Relaxed structures: Nb4RuAlC2

Shear strain was applied to Nb4RuAlC2 between [0001] and [11-20]. The strain is the decrease of the right angle between them, in hundredths of a radian. Only the atoms relaxed in the strained cells.

Nb4RuAlC2 (P-3m1), relaxed in LDA (VASP):
{"group": "P-3m1", "cell": {"a": 3.052, "c": 27.155}, "sites": [["Al", "2d", "1/3", "2/3", 0.3728], ["C", "1a", 0, 0, 0], ["C", "1b", 0, 0, 0.5], ["C", "2c", 0, 0, 0.2451], ["Nb", "2d", "1/3", "2/3", 0.0458], ["Nb", "2d", "1/3", "2/3", 0.1992], ["Nb", "2d", "1/3", "2/3", 0.5456], ["Nb", "2d", "1/3", "2/3", 0.7092], ["Ru", "2d", "1/3", "2/3", 0.8767]]}

Nb4RuAlC2 (P-3m1), +2.25% shear strain between [0001] and [11-20], relaxed in r2SCAN (VASP):
{"group": "P-1", "cell": {"a": 3.087, "b": 3.087, "c": 27.48, "alpha": 90.64, "beta": 90.64, "gamma": 120.0}, "sites": [["Al", "2i", 0.3203, 0.6551, 0.3729], ["C", "1a", 0, 0, 0], ["C", "1b", 0, 0, 0.5], ["C", "2i", 0.0262, 0.0228, 0.7546], ["Nb", "2i", 0.3008, 0.6375, 0.1994], ["Nb", "2i", 0.3398, 0.6728, 0.5456], ["Nb", "2i", 0.3443, 0.6762, 0.0458], ["Nb", "2i", 0.3523, 0.6826, 0.7087], ["Ru", "2i", 0.3624, 0.6866, 0.8762]]}

Nb4RuAlC2 (P-3m1), +2.25% shear strain between [0001] and [11-20], relaxed in LDA (VASP):
{"group": "P-1", "cell": {"a": 3.053, "b": 3.053, "c": 27.157, "alpha": 90.64, "beta": 90.64, "gamma": 120.0}, "sites": [["Al", "2i", 0.3229, 0.6569, 0.3728], ["C", "1a", 0, 0, 0], ["C", "1b", 0, 0, 0.5], ["C", "2i", 0.0211, 0.0189, 0.7548], ["Nb", "2i", 0.3057, 0.6413, 0.1992], ["Nb", "2i", 0.3397, 0.6728, 0.5456], ["Nb", "2i", 0.342, 0.6747, 0.0458], ["Nb", "2i", 0.3474, 0.6787, 0.7091], ["Ru", "2i", 0.3532, 0.6801, 0.8766]]}

Nb4RuAlC2 (P-3m1), +4.5% shear strain between [0001] and [11-20], relaxed in r2SCAN (VASP):
{"group": "P-1", "cell": {"a": 3.087, "b": 3.087, "c": 27.485, "alpha": 91.29, "beta": 91.29, "gamma": 119.99}, "sites": [["Al", "2i", 0.2984, 0.6416, 0.3731], ["C", "1a", 0, 0, 0], ["C", "1b", 0, 0, 0.5], ["C", "2i", 0.0681, 0.0477, 0.7543], ["Nb", "2i", 0.2517, 0.6061, 0.1998], ["Nb", "2i", 0.3483, 0.6793, 0.5456], ["Nb", "2i", 0.3594, 0.6861, 0.0459], ["Nb", "2i", 0.386, 0.7007, 0.7085], ["Ru", "2i", 0.429, 0.7175, 0.8759]]}

Nb4RuAlC2 (P-3m1), +4.5% shear strain between [0001] and [11-20], relaxed in LDA (VASP):
{"group": "P-1", "cell": {"a": 3.053, "b": 3.053, "c": 27.162, "alpha": 91.29, "beta": 91.29, "gamma": 119.99}, "sites": [["Al", "2i", 0.308, 0.6454, 0.373], ["C", "1a", 0, 0, 0], ["C", "1b", 0, 0, 0.5], ["C", "2i", 0.0505, 0.0396, 0.7545], ["Nb", "2i", 0.2698, 0.6144, 0.1996], ["Nb", "2i", 0.3469, 0.6792, 0.5455], ["Nb", "2i", 0.3532, 0.6835, 0.0459], ["Nb", "2i", 0.3692, 0.6925, 0.7088], ["Ru", "2i", 0.3952, 0.7011, 0.8762]]}

Nb4RuAlC2 (P-3m1), +6.75% shear strain between [0001] and [11-20], relaxed in r2SCAN (VASP):
{"group": "P-1", "cell": {"a": 3.087, "b": 3.087, "c": 27.459, "alpha": 91.29, "beta": 91.29, "gamma": 119.97}, "sites": [["Al", "2i", 0.1006, 0.747, 0.3733], ["C", "1a", 0, 0, 0], ["C", "1h", 0.5, 0.5, 0.5], ["C", "2i", 0.3633, 0.3222, 0.2462], ["Nb", "2i", 0.0076, 0.6302, 0.2003], ["Nb", "2i", 0.1881, 0.8595, 0.5455], ["Nb", "2i", 0.282, 0.9863, 0.7081], ["Nb", "2i", 0.3262, 0.6481, 0.954], ["Ru", "2i", 0.3761, 0.1253, 0.8754]]}

Nb4RuAlC2 (P-3m1), +6.75% shear strain between [0001] and [11-20], relaxed in LDA (VASP):
{"group": "P-1", "cell": {"a": 3.053, "b": 3.053, "c": 27.137, "alpha": 91.29, "beta": 91.29, "gamma": 119.97}, "sites": [["Al", "2i", 0.0927, 0.743, 0.3733], ["C", "1a", 0, 0, 0], ["C", "1h", 0.5, 0.5, 0.5], ["C", "2i", 0.348, 0.3118, 0.2461], ["Nb", "2i", 0.009, 0.381, 0.7999], ["Nb", "2i", 0.1891, 0.8594, 0.5455], ["Nb", "2i", 0.2969, 0.9967, 0.7084], ["Nb", "2i", 0.3208, 0.6463, 0.954], ["Ru", "2i", 0.401, 0.1369, 0.8755]]}
